Relaxed structures: ZrNBr

A second layer was laid on a sheet of ZrNBr, in different stackings. The atoms and the in-plane lattice relaxed, and the threefold axis kept the layers from sliding.

A sheet of ZrNBr, relaxed in PBE+D3(BJ) (GPAW):
6
Lattice="3.6266 0 0 -1.8133 3.1407 0 0 0 19.5533" pbc="T T F"
Br 1.813 1.047 6.495
Zr 0 0 8.48
N 0 2.094 8.913
N 0 0 10.641
Zr 0 2.094 11.074
Br 1.813 1.047 13.058

A sheet of ZrNBr, two layers, parallel, Br over N, relaxed in PBE+D3(BJ) (GPAW):
12
Lattice="3.6262 0 0 -1.8131 3.1404 0 0 0 29.0241" pbc="T T F"
Br 0 2.094 6.356
Zr 1.813 1.047 8.34
N 0 0 8.773
N 1.813 1.047 10.5
Zr 0 0 10.933
Br 0 2.094 12.911
Br 1.813 1.047 16.113
Zr 0 0 18.091
N 0 2.094 18.524
N 0 0 20.251
Zr 0 2.094 20.684
Br 1.813 1.047 22.668

A sheet of ZrNBr, two layers, parallel, Br over Zr, relaxed in PBE+D3(BJ) (GPAW):
12
Lattice="3.6261 0 0 -1.8131 3.1403 0 0 0 29.0241" pbc="T T F"
Br 0 2.094 6.354
Zr 1.813 1.047 8.338
N 0 0 8.771
N 1.813 1.047 10.499
Zr 0 0 10.931
Br 0 2.094 12.909
Br 0 0 16.115
Zr 0 2.094 18.093
N 1.813 1.047 18.525
N 0 2.094 20.253
Zr 1.813 1.047 20.686
Br 0 0 22.67

A sheet of ZrNBr, two layers, turned 180°, Br over Br, relaxed in PBE+D3(BJ) (GPAW):
12
Lattice="3.6257 0 0 -1.8128 3.1399 0 0 0 29.7241" pbc="T T F"
Br 0 2.093 6.477
Zr 1.813 1.047 8.461
N 0 0 8.894
N 1.813 1.047 10.622
Zr 0 0 11.055
Br 0 2.093 13.035
Br 0 2.093 16.689
Zr 0 0 18.669
N 1.813 1.047 19.102
N 0 0 20.83
Zr 1.813 1.047 21.263
Br 0 2.093 23.247

A sheet of ZrNBr, two layers, turned 180°, Br over N, relaxed in PBE+D3(BJ) (GPAW):
12
Lattice="3.6262 0 0 -1.8131 3.1404 0 0 0 29.0241" pbc="T T F"
Br 0 2.094 6.355
Zr 1.813 1.047 8.339
N 0 0 8.772
N 1.813 1.047 10.5
Zr 0 0 10.932
Br 0 2.094 12.91
Br 1.813 1.047 16.114
Zr 0 2.094 18.092
N 0 0 18.525
N 0 2.094 20.252
Zr 0 0 20.685
Br 1.813 1.047 22.669
